Crystal record: TaNi4As2 (P42/mnm)

The starting structure is that of HfNi4P2 (P42/mnm), with P replaced by As, and Hf replaced by Ta.

VASP relaxed the atoms and the lattice in PBE, with PBE PAW potentials (Ni_pv, As, Ta_pv), a 520 eV cutoff, Gaussian smearing of 0.1 eV and 4×4×7 k-points along the computed cell's own vectors. The spins are collinear and spin–orbit coupling is left out, so no moment has an orbital part. An atom's moment is the part within a sphere round it, so the atoms' moments needn't add up to the cell's.

Computing times, on virtual CPUs of a shared Intel Xeon server
Method | k-points | Work | Runs | Total CPU time
PBE (VASP) | 4×4×7 | 1 cell of 14 atoms, relaxed | 5 | 4.1 h
A total includes any relaxation, mostly from another method's geometry, and further runs for band edges, spin states, other properties or references, whose cells and meshes can differ.

The PBE formation energy is against the pure elements, each relaxed by the same method, and has no fitted corrections. In a test on known compounds, such values lay typically 0.05 eV per atom from measured enthalpies, and over 0.18 in one case of ten. It doesn't show whether the crystal is stable against other compounds.

The crystal is tetragonal, P42/mnm (No. 136), with a = 6.976 Å, c = 3.722 Å. These and the sites are of the conventional cell, and the computed one has 14 atoms.

Element | Site | Position | Spin moment in PBE (μB)
Ni | 8i | 0.0884, 0.3399, 0 | 0.00
As | 4g | 0.2178, 0.7822, 0 | 0.00
Ta | 2b | 0, 0, 1/2 | 0.00

Net spin moment of the 14-atom cell: PBE gives 0.00 μB
Formation energy: PBE gives −0.252 eV/atom
Volume: PBE gives 12.94 Å³ per atom

In PBE the state given has no atom with a moment of 0.1 μB or more, and no gap or one of under 0.1 eV. Its spins started with sizes of 1.5 μB on Ni. The crystal was first relaxed from a start with parallel spins, and two other patterns of signs were then tried at that geometry. Both ended with much the same moments as the first. An order that wasn't tried may lie lower. The relaxation kept the symmetry of the atoms and their starting spins. Any distortions of under 0.02 Å were then averaged out.